Relaxed structures: Nb

The crystal structure of Nb was changed from bcc to hcp or Fd-3m. The composition was held, and the atoms and the lattice relaxed within each structure's symmetry.

Nb (Im-3m), relaxed in r2SCAN (our DFT code):
{"group": "Im-3m", "cell": {"a": 3.302}, "sites": [["Nb", "2a", 0, 0, 0]]}

Nb (Im-3m), relaxed in TPSS (VASP):
{"group": "Im-3m", "cell": {"a": 3.293}, "sites": [["Nb", "2a", 0, 0, 0]]}

Nb (Im-3m), relaxed in TM (VASP):
{"group": "Im-3m", "cell": {"a": 3.289}, "sites": [["Nb", "2a", 0, 0, 0]]}

Nb (Im-3m), relaxed in HSE06 (our DFT code):
{"group": "Im-3m", "cell": {"a": 3.286}, "sites": [["Nb", "2a", 0, 0, 0]]}

Nb (Im-3m), relaxed in HISS (our DFT code):
{"group": "Im-3m", "cell": {"a": 3.292}, "sites": [["Nb", "2a", 0, 0, 0]]}

Nb (P63/mmc), unstable to distortion according to a learned potential, relaxed in TM (VASP):
{"group": "P6_3/mmc", "cell": {"a": 2.86, "c": 5.171}, "sites": [["Nb", "2c", "1/3", "2/3", 0.25]]}

Nb (P63/mmc), unstable to distortion according to a learned potential, relaxed in HISS (our DFT code):
{"group": "P6_3/mmc", "cell": {"a": 2.856, "c": 5.201}, "sites": [["Nb", "2c", "1/3", "2/3", 0.25]]}

Nb (P63/mmc), unstable to distortion according to a learned potential, relaxed in LDA (SIESTA):
{"group": "P6_3/mmc", "cell": {"a": 2.816, "c": 5.158}, "sites": [["Nb", "2c", "1/3", "2/3", 0.25]]}

Nb (Fd-3m), relaxed in LDA (GPAW):
{"group": "Fd-3m", "origin": 2, "cell": {"a": 7.525}, "sites": [["Nb", "8a", 0.125, 0.125, 0.125], ["Nb", "16d", 0, 0, 0.5]]}

Nb (Fd-3m), relaxed in TPSS (VASP):
{"group": "Fd-3m", "origin": 2, "cell": {"a": 7.647}, "sites": [["Nb", "8a", 0.125, 0.125, 0.125], ["Nb", "16d", 0, 0, 0.5]]}

Nb (Fd-3m), relaxed in HISS (our DFT code):
{"group": "Fd-3m", "origin": 2, "cell": {"a": 7.624}, "sites": [["Nb", "8a", 0.125, 0.125, 0.125], ["Nb", "16d", 0, 0, 0.5]]}
